Relaxed structures from a DFT study of Y on C's site in C (Fd-3m); neutral

They can include metastable forms, forms that only their symmetry keeps from distorting, and reference structures, such as a clean host or a free molecule. Many lattices were held, and may come from another functional.

A supercell with the defect (63 C and 1 Y atoms, net moment 1 μB), relaxed in r2SCAN:
64
Lattice="0 0 7.1222 0 -7.1222 0 7.1222 0 0" pbc="T T T"
Y 0.171 -6.677 0.445
C 4.001 -6.678 0.445
C 2.261 -4.872 0.43
C 0.451 -3.117 0.445
C 3.996 -3.117 0.445
C 5.742 -1.397 0.4
C 5.742 -4.836 0.49
C 2.261 -1.362 0.46
C 3.119 -5.784 1.34
C 1.338 -3.999 1.338
C 4.858 -3.964 1.342
C 3.139 -2.244 1.323
C 6.685 -2.226 1.325
C 4.893 -0.433 1.323
C 1.539 -0.606 1.496
C 6.416 -5.463 1.66
C 3.99 -4.887 2.236
C 2.23 -3.116 2.226
C 5.784 -3.093 2.233
C 0.482 -1.355 2.244
C 4.014 -1.332 2.222
C 2.261 -6.693 2.251
C 5.742 -6.633 2.287
C 0.436 -4.828 2.295
C 1.338 -5.785 3.124
C 3.11 -4.005 3.118
C 1.332 -2.243 3.133
C 4.897 -2.218 3.108
C 3.139 -0.433 3.134
C 6.685 -0.435 3.116
C 4.858 -5.781 3.159
C 6.688 -3.961 3.162
C 0.451 -6.678 4.006
C 3.996 -6.678 4.006
C 2.23 -4.897 4.007
C 5.784 -4.89 4.03
C 0.453 -3.117 4.006
C 4.006 -3.117 4.006
C 2.23 -1.336 4.006
C 5.784 -1.343 3.983
C 3.139 -5.8 4.879
C 6.685 -5.798 4.897
C 1.332 -3.99 4.88
C 4.897 -4.015 4.905
C 6.688 -2.273 4.85
C 3.11 -2.229 4.895
C 4.858 -0.452 4.854
C 1.338 -0.448 4.888
C 5.742 -6.723 5.726
C 0.436 -1.405 5.718
C 2.261 -6.663 5.761
C 0.482 -4.879 5.768
C 4.014 -4.901 5.791
C 2.23 -3.117 5.787
C 5.784 -3.14 5.78
C 3.99 -1.346 5.777
C 6.416 -0.77 6.353
C 1.54 -5.627 6.517
C 4.893 -5.8 6.69
C 3.139 -3.989 6.69
C 6.685 -4.007 6.688
C 4.858 -2.269 6.671
C 1.338 -2.235 6.675
C 3.119 -0.45 6.673

A supercell with the defect (215 C and 1 Y atoms, net moment 1 μB), relaxed in r2SCAN:
216
Lattice="0 0 10.6834 0 -10.6834 0 10.6834 0 0" pbc="T T T"
Y 0.175 -10.261 0.42
C 4.013 -10.236 0.447
C 7.555 -10.239 0.444
C 5.786 -8.454 0.447
C 2.274 -8.417 0.434
C 4.028 -6.655 0.445
C 2.23 -4.895 0.446
C 5.784 -4.896 0.445
C 9.345 -4.897 0.445
C 0.447 -3.125 0.438
C 4.024 -3.133 0.446
C 7.539 -3.145 0.439
C 9.289 -1.411 0.393
C 5.784 -1.338 0.444
C 9.303 -8.39 0.493
C 0.45 -6.666 0.453
C 7.544 -6.653 0.45
C 2.267 -1.364 0.464
C 3.131 -9.342 1.341
C 6.669 -9.342 1.341
C 4.901 -7.559 1.34
C 1.341 -7.547 1.344
C 3.123 -5.779 1.339
C 6.666 -5.773 1.338
C 10.236 -5.776 1.343
C 1.339 -4.008 1.336
C 4.904 -4.011 1.335
C 8.452 -4.008 1.334
C 3.15 -2.257 1.329
C 6.673 -2.229 1.332
C 10.245 -2.235 1.32
C 4.9 -0.445 1.338
C 8.448 -0.435 1.322
C 8.409 -7.514 1.35
C 1.545 -0.601 1.512
C 9.995 -9.026 1.657
C 5.786 -10.236 2.229
C 4.013 -8.453 2.23
C 7.543 -8.442 2.241
C 2.231 -6.667 2.232
C 5.783 -6.669 2.231
C 9.339 -6.644 2.247
C 0.447 -4.891 2.229
C 4.01 -4.893 2.229
C 7.563 -4.889 2.23
C 2.234 -3.125 2.228
C 5.788 -3.115 2.227
C 9.349 -3.113 2.221
C 4.02 -1.338 2.231
C 7.57 -1.333 2.223
C 2.274 -10.249 2.266
C 9.303 -10.19 2.293
C 0.438 -8.375 2.308
C 0.483 -1.358 2.253
C 1.341 -9.339 3.136
C 4.901 -9.343 3.124
C 3.119 -7.563 3.12
C 6.666 -7.556 3.127
C 1.339 -5.775 3.126
C 4.895 -5.782 3.119
C 8.451 -5.77 3.126
C 3.121 -4.007 3.119
C 6.676 -4.001 3.116
C 10.239 -4.003 3.118
C 1.336 -2.252 3.143
C 4.902 -2.226 3.118
C 8.461 -2.22 3.111
C 6.675 -0.442 3.119
C 10.247 -0.431 3.127
C 8.409 -9.333 3.169
C 10.243 -7.499 3.184
C 3.155 -0.435 3.154
C 0.45 -10.23 4.017
C 4.028 -10.238 4.028
C 7.544 -10.233 4.03
C 2.231 -8.451 4.016
C 5.783 -8.452 4.014
C 9.339 -8.436 4.039
C 4.008 -6.673 4.01
C 7.564 -6.669 4.014
C 0.447 -6.64 4.043
C 2.231 -4.893 4.01
C 5.786 -4.893 4.008
C 9.346 -4.888 4.011
C 0.45 -3.128 4.019
C 4.009 -3.115 4.006
C 7.567 -3.113 4.003
C 2.235 -1.337 4.018
C 5.789 -1.336 4.006
C 9.35 -1.331 4.004
C 3.123 -9.344 4.904
C 6.666 -9.345 4.91
C 10.236 -9.34 4.907
C 1.339 -7.557 4.908
C 4.895 -7.564 4.901
C 8.451 -7.557 4.913
C 3.118 -5.784 4.899
C 6.674 -5.783 4.9
C 10.239 -5.77 4.913
C 1.337 -4.011 4.903
C 4.896 -4.005 4.896
C 8.455 -4.004 4.893
C 3.12 -2.227 4.899
C 6.676 -2.226 4.891
C 10.239 -2.228 4.894
C 1.34 -0.445 4.901
C 4.905 -0.443 4.904
C 8.453 -0.443 4.898
C 2.23 -10.237 5.788
C 5.784 -10.238 5.787
C 9.345 -10.238 5.786
C 0.447 -8.454 5.792
C 4.01 -8.454 5.79
C 7.563 -8.453 5.794
C 2.231 -6.673 5.79
C 5.786 -6.675 5.79
C 9.346 -6.672 5.795
C 0.446 -4.896 5.787
C 4.008 -4.896 5.787
C 7.565 -4.897 5.786
C 2.23 -3.118 5.785
C 5.785 -3.117 5.784
C 9.345 -3.122 5.777
C 0.447 -1.338 5.782
C 4.009 -1.337 5.786
C 7.561 -1.34 5.778
C 1.339 -9.347 6.675
C 4.904 -9.348 6.672
C 8.452 -9.349 6.675
C 3.121 -7.564 6.676
C 6.676 -7.567 6.682
C 10.239 -7.565 6.68
C 1.337 -5.78 6.672
C 4.896 -5.787 6.678
C 8.455 -5.79 6.679
C 3.117 -4.006 6.677
C 6.673 -4.01 6.673
C 10.238 -4.023 6.66
C 1.337 -2.234 6.667
C 4.893 -2.228 6.674
C 8.448 -2.237 6.658
C 10.234 -0.452 6.666
C 3.121 -0.446 6.673
C 6.663 -0.447 6.662
C 4.024 -10.237 7.55
C 7.539 -10.244 7.538
C 0.445 -3.153 7.53
C 9.334 -1.359 7.53
C 0.447 -10.245 7.558
C 2.234 -8.455 7.558
C 5.788 -8.456 7.568
C 9.349 -8.462 7.57
C 0.45 -6.664 7.555
C 4.009 -6.677 7.568
C 7.568 -6.68 7.57
C 2.23 -4.898 7.565
C 5.785 -4.899 7.566
C 9.345 -4.906 7.561
C 4.005 -3.118 7.565
C 7.561 -3.124 7.559
C 2.228 -1.339 7.562
C 5.78 -1.341 7.559
C 3.15 -9.354 8.425
C 10.245 -9.363 8.448
C 1.336 -7.539 8.431
C 1.337 -4.016 8.449
C 8.448 -4.025 8.446
C 10.238 -2.297 8.386
C 6.661 -2.237 8.446
C 1.334 -0.45 8.443
C 8.4 -0.462 8.396
C 6.673 -9.351 8.454
C 4.902 -7.565 8.457
C 8.462 -7.572 8.463
C 3.12 -5.784 8.456
C 6.676 -5.792 8.457
C 10.239 -5.789 8.455
C 4.893 -4.009 8.455
C 3.116 -2.227 8.456
C 4.898 -0.447 8.451
C 9.289 -10.291 9.272
C 2.267 -10.219 9.319
C 5.785 -10.239 9.345
C 4.02 -8.452 9.345
C 7.57 -8.461 9.35
C 0.483 -8.43 9.325
C 2.235 -6.665 9.346
C 5.789 -6.677 9.347
C 0.447 -4.901 9.345
C 4.009 -4.897 9.346
C 7.561 -4.905 9.343
C 9.334 -3.153 9.324
C 2.228 -3.122 9.344
C 5.78 -3.124 9.342
C 0.425 -1.42 9.263
C 7.535 -1.355 9.329
C 4.009 -1.337 9.346
C 9.35 -6.679 9.352
C 9.953 -0.788 9.895
C 1.546 -9.171 10.082
C 8.448 -9.361 10.248
C 4.9 -9.345 10.238
C 6.675 -7.564 10.242
C 3.155 -7.529 10.248
C 1.34 -5.782 10.238
C 4.905 -5.779 10.24
C 8.453 -5.785 10.24
C 3.121 -4.01 10.237
C 6.663 -4.021 10.236
C 10.234 -4.017 10.231
C 8.4 -2.287 10.221
C 1.334 -2.24 10.233
C 4.898 -2.232 10.236
C 6.667 -0.451 10.232
C 3.128 -0.445 10.239
C 10.247 -7.556 10.253

A supercell with the defect (63 C and 1 Y atoms, net moment 1 μB), relaxed in HSE06 with r2SCAN's correction to the forces for the k-mesh:
64
Lattice="0 0 7.0868 0 -7.0868 0 7.0868 0 0" pbc="T T T"
Y 0.148 -6.638 0.447
C 3.98 -6.643 0.442
C 2.25 -4.847 0.43
C 0.45 -3.1 0.442
C 3.976 -3.1 0.443
C 5.713 -1.39 0.401
C 5.711 -4.808 0.485
C 2.251 -1.355 0.454
C 3.103 -5.751 1.334
C 1.331 -3.976 1.332
C 4.831 -3.94 1.337
C 3.121 -2.23 1.317
C 6.651 -2.212 1.32
C 4.868 -0.428 1.318
C 1.526 -0.595 1.481
C 6.375 -5.425 1.66
C 2.25 -6.656 2.239
C 3.971 -4.861 2.225
C 2.219 -3.098 2.214
C 5.756 -3.077 2.221
C 0.478 -1.346 2.231
C 3.994 -1.324 2.21
C 5.711 -6.601 2.277
C 0.438 -4.802 2.284
C 1.331 -5.754 3.109
C 4.831 -5.749 3.145
C 3.093 -3.981 3.104
C 6.653 -3.938 3.148
C 1.325 -2.228 3.117
C 4.871 -2.204 3.094
C 3.121 -0.429 3.118
C 6.651 -0.431 3.101
C 0.45 -6.644 3.985
C 3.976 -6.643 3.986
C 2.22 -4.872 3.987
C 5.756 -4.865 4.008
C 0.452 -3.1 3.986
C 3.987 -3.1 3.986
C 2.22 -1.329 3.983
C 5.757 -1.335 3.964
C 6.654 -2.258 4.827
C 4.833 -0.448 4.831
C 3.121 -5.769 4.856
C 6.651 -5.766 4.873
C 1.325 -3.969 4.858
C 4.871 -3.992 4.881
C 3.094 -2.216 4.87
C 1.332 -0.444 4.864
C 5.713 -6.685 5.696
C 2.251 -6.632 5.73
C 0.478 -4.854 5.739
C 0.44 -1.398 5.687
C 3.973 -1.339 5.747
C 3.994 -4.876 5.761
C 2.22 -3.103 5.757
C 5.757 -3.122 5.751
C 6.385 -0.766 6.319
C 1.526 -5.605 6.49
C 4.833 -2.255 6.638
C 1.332 -2.221 6.642
C 3.103 -0.446 6.64
C 4.868 -5.768 6.657
C 3.121 -3.968 6.657
C 6.651 -3.985 6.655

A supercell with the defect (63 C and 1 Y atoms, net moment 1 μB), relaxed in PBEsol with r2SCAN's correction to the forces for the k-mesh:
64
Lattice="0 0 7.1099 0 -7.1099 0 7.1099 0 0" pbc="T T T"
Y 0.179 -6.563 0.289
C 3.995 -6.669 0.449
C 2.278 -4.844 0.441
C 5.729 -1.398 0.422
C 5.732 -4.832 0.504
C 0.45 -3.111 0.451
C 3.99 -3.104 0.452
C 2.241 -1.351 0.459
C 3.114 -5.771 1.342
C 1.336 -3.988 1.342
C 4.849 -3.96 1.345
C 3.122 -2.229 1.326
C 6.666 -2.225 1.334
C 4.887 -0.436 1.327
C 1.473 -0.572 1.46
C 6.433 -5.493 1.65
C 2.237 -6.675 2.236
C 3.989 -4.882 2.235
C 2.225 -3.105 2.225
C 5.774 -3.097 2.233
C 0.465 -1.348 2.237
C 4.001 -1.329 2.219
C 5.746 -6.637 2.275
C 0.438 -4.826 2.294
C 1.335 -5.771 3.121
C 4.856 -5.776 3.15
C 3.105 -3.995 3.115
C 1.325 -2.23 3.126
C 4.883 -2.217 3.106
C 3.118 -0.431 3.121
C 6.667 -0.442 3.113
C 6.677 -3.958 3.159
C 0.45 -6.67 3.998
C 3.987 -6.668 3.991
C 2.23 -4.887 3.998
C 5.778 -4.887 4.022
C 0.452 -3.107 3.998
C 3.999 -3.113 4.001
C 2.222 -1.331 3.998
C 5.771 -1.346 3.979
C 6.668 -2.269 4.848
C 4.841 -0.458 4.844
C 3.139 -5.784 4.866
C 6.675 -5.793 4.891
C 1.335 -3.974 4.867
C 4.89 -4.009 4.898
C 3.101 -2.222 4.887
C 1.329 -0.443 4.887
C 5.72 -6.719 5.714
C 0.434 -1.406 5.718
C 2.269 -6.651 5.751
C 0.491 -4.856 5.752
C 4.014 -4.891 5.782
C 2.229 -3.107 5.777
C 5.774 -3.138 5.774
C 3.981 -1.347 5.769
C 6.378 -0.8 6.352
C 1.605 -5.559 6.476
C 4.883 -5.791 6.683
C 3.144 -3.968 6.68
C 6.674 -3.999 6.685
C 4.847 -2.266 6.665
C 1.333 -2.23 6.667
C 3.111 -0.448 6.668
